Crystal record: Pd3PtSi8 (C2/m)

This crystal was derived from PtGe2 (Pnnm) by replacing Ge by Si, then replacing 75% of the Pt by Pd in an ordered pattern.

How was it computed?
The geometry is from r2SCAN (our DFT code, 500 eV cutoff) under symmetry constraints. Values from the hybrid HSE06 (our DFT code), PBEsol (our DFT code) and the machine-learned potential MACE-MPA-0 follow a separate relaxation.

Computing times, on virtual CPUs of a shared AMD EPYC server
Method | k-points | One run
r2SCAN (our DFT code) | 7×7×7 | 2.5 min on 1 CPU
r2SCAN (VASP) | 7×7×7 | not given
PBEsol (our DFT code) | 7×7×7 | 95 s on 1 CPU
HSE06 (our DFT code) | 7×7×7 | 1.7 min on 8 CPUs
HISS (our DFT code) | 7×7×7 | 1.8 min on 8 CPUs
MACE-MPA-0 | n/a | under 1 s on 1 CPU
One run is the wall time to compute the 12-atom cell from scratch, at fixed geometry with those k-points, plus any analysis of its bands, orbitals and charges, which differs between methods.

HSE06 tends to make a metal's bands too wide and its moments too large, so a GGA is often nearer to measurement. The density of states is a broadened average over interpolated bands, and can be 20% or more from the value at the Fermi level itself. A review of the runs doubts the density of states, as the k-mesh, or the interpolation on it, may be too coarse.

Where are the atoms?
{"space_group": "C2/m (No. 12)", "abc_angstrom": [11.44, 5.564, 8.277], "angles": [90, 133.69, 90], "sites": [["Si", "8j", 0.2733, 0.2482, 0.3812], ["Si", "4i", 0.3914, 0, 0.1163], ["Si", "4i", 0.1082, 0, 0.8806], ["Pd", "4g", 0, 0.2495, 0], ["Pd", "2d", 0, 0.5, 0.5], ["Pt", "2c", 0, 0, 0.5]]}

What does the calculation predict?
Method | Formation energy (eV/atom) | Volume per atom (Å³) | Bulk modulus (GPa) | Density of states within 0.4 eV of E_F (states/eV per atom)
r2SCAN | −0.238 | 15.87 | n/a | 0.31
HSE06 | −0.331 | 15.67 | n/a | 0.26
PBEsol | −0.363 | 15.60 | n/a | 0.33
MACE-MPA-0 | −0.302 | 16.16 | 152 | n/a

It has no band gap in r2SCAN. It has none in HSE06 or HISS either. GAM in the program VASP has no result, as its relaxation didn't settle in 14 steps.

What is known of its stability?
At 0 K, MACE-MPA-0 finds no imaginary vibration at the zone centre.